Crystal record: Sc6GaTe2 (P-62m)

The starting structure is that of Sc6FeTe2 (P-62m), with Fe replaced by Ga.

Method
The geometry is from PBEsol (our DFT code, 420 eV cutoff) under symmetry constraints. Values from the machine-learned potential SevenNet-l3i5, r2SCAN (our DFT code) and PW91 (VASP) follow a separate relaxation.

Computing times, on virtual CPUs of a shared Intel Xeon (Granite Rapids) server
Method | k-points | One run
PBEsol (our DFT code) | 5×5×8 | 62 s on 1 CPU
PW91 (VASP) | 5×5×8 | not given
r2SCAN (our DFT code) | 5×5×8 | 54 s on 1 CPU
SevenNet-l3i5 | n/a | under 1 s on 1 CPU
One run is the wall time to compute the 9-atom cell from scratch, at fixed geometry with those k-points, plus any analysis of its bands, orbitals and charges, which differs between methods.

The density of states is a broadened average over interpolated bands, and can be 20% or more from the value at the Fermi level itself.

Properties
Property | PBEsol | SevenNet-l3i5 | r2SCAN | PW91
Formation energy (eV/atom) | −0.775 | −0.740 | n/a | −0.723
Volume per atom (Å³) | 21.66 | 22.81 | 22.45 | 22.59
Bulk modulus (GPa) | 77 | 72 | n/a | n/a
Density of states at E_F (states/eV per atom) | 1.19 | n/a | 1.00 | 1.22
Shear modulus (GPa) | 47 | 24 | n/a | n/a
Debye temperature from elasticity (K) | 359 | 264 | n/a | n/a
Highest phonon at Γ (cm⁻¹) | 254 | 216 | 255 | n/a

It has no band gap in PBEsol, and the states at the Fermi level are mainly Sc d.

Stability
At 0 K, PBEsol finds no imaginary vibration at the zone centre.

Structure
data_Sc6GaTe2
_symmetry_space_group_name_H-M 'P-62m'
_symmetry_Int_Tables_number 189
_cell_length_a 7.604
_cell_length_b 7.604
_cell_length_c 3.894
_cell_angle_alpha 90
_cell_angle_beta 90
_cell_angle_gamma 120
loop_
_atom_site_label
_atom_site_fract_x
_atom_site_fract_y
_atom_site_fract_z
Sc1 0 0.7565 0.5
Sc2 0 0.3978 0
Ga1 0 0 0
Te1 0.3333 0.6667 0.5